AlSbP2Br2 (P2/m)

This crystal was derived from AlNbP2Cl2 (P2/m; itself made from SnSe2 by substitution) by replacing Nb by Sb, then replacing Cl by Br.

We optimised the atoms and lattice with plane-wave PBEsol in Quantum ESPRESSO, keeping the symmetry. For comparison we relaxed it with the machine-learned potential PET-MAD-S 1.6.

Computing times, on virtual CPUs of a shared server
Method | k-points | One run
PBEsol (Quantum ESPRESSO) | 7×9×5 | 2 min on 6 CPUs
PET-MAD-S 1.6 | n/a | under 1 s on 1 CPU
One run is the wall time to compute the 6-atom cell from scratch, at fixed geometry with those k-points, plus any analysis of its bands, orbitals and charges, which differs between methods.

A machine-learned potential finds that this structure, once disturbed, distorts and gains at least 151 meV per atom. The density of states is a broadened average over interpolated bands, and can be 20% or more from the value at the Fermi level itself. The formation energy's elemental references include the Br2 molecule and orthorhombic P.

The crystal is monoclinic, P2/m (No. 10), with a = 4.696 Å, b = 3.883 Å, c = 7.770 Å, β = 98.9°. Its sites are Al 1f (0, 1/2, 1/2); P 2m (0.293, 0, 0.423); Br 2n (0.724, 1/2, 0.183); Sb 1a (0, 0, 0).

At 0 K, PET-MAD-S 1.6 finds it unstable, with imaginary vibration at the zone centre (down to 82i cm⁻¹).

Property | PBEsol | PET-MAD-S 1.6
Formation energy (eV/atom) | −0.227 | −0.236
Volume per atom (Å³) | 23.32 | 24.06
Bulk modulus (GPa) | n/a | 42
Density of states at E_F (states/eV per atom) | 0.24 | n/a

It has no band gap in PBEsol, and the states at the Fermi level are mainly P p and Sb p.